Relaxed structures: Sc5InN6

In Sc5InN6, one Sc atom in 15 (site 3 of 3) was replaced by Mn, Zr or Cd. All runs used one cell of 36 atoms, in which the atoms and the lattice relaxed.

Mn substituting for Sc (site 3 of 3) in Sc5InN6 (P-3m1), 1 in 15, spin-polarized, relaxed in PBEsol (VASP):
{"group": "P-31m", "cell": {"a": 5.496, "c": 15.432}, "sites": [["In", "1a", 0, 0, 0], ["In", "2c", "1/3", "2/3", 0], ["Mn", "1b", 0, 0, 0.5], ["N", "2e", 0, 0, 0.2548], ["N", "4h", "1/3", "2/3", 0.2539], ["N", "6k", 0, 0.3229, 0.4209], ["N", "6k", 0, 0.3332, 0.9105], ["Sc", "2d", "1/3", "2/3", 0.5], ["Sc", "6k", 0, 0.3311, 0.6625], ["Sc", "6k", 0, 0.3341, 0.1702]]}

Zr substituting for Sc (site 3 of 3) in Sc5InN6 (P-3m1), 1 in 15, relaxed in PBEsol (VASP):
{"group": "P-31m", "cell": {"a": 5.53, "c": 15.556}, "sites": [["In", "1a", 0, 0, 0], ["In", "2c", "1/3", "2/3", 0], ["N", "2e", 0, 0, 0.2513], ["N", "4h", "1/3", "2/3", 0.2516], ["N", "6k", 0, 0.331, 0.4176], ["N", "6k", 0, 0.3334, 0.9115], ["Sc", "2d", "1/3", "2/3", 0.5], ["Sc", "6k", 0, 0.3329, 0.1682], ["Sc", "6k", 0, 0.3344, 0.6668], ["Zr", "1b", 0, 0, 0.5]]}

Cd substituting for Sc (site 3 of 3) in Sc5InN6 (P-3m1), 1 in 15, relaxed in PBEsol (VASP):
{"group": "P-31m", "cell": {"a": 5.55, "c": 15.57}, "sites": [["Cd", "1b", 0, 0, 0.5], ["In", "1a", 0, 0, 0], ["In", "2c", "1/3", "2/3", 0], ["N", "2e", 0, 0, 0.251], ["N", "4h", "1/3", "2/3", 0.2487], ["N", "6k", 0, 0.3329, 0.912], ["N", "6k", 0, 0.3544, 0.4124], ["Sc", "2d", "1/3", "2/3", 0.5], ["Sc", "6k", 0, 0.3313, 0.665], ["Sc", "6k", 0, 0.3347, 0.1686]]}
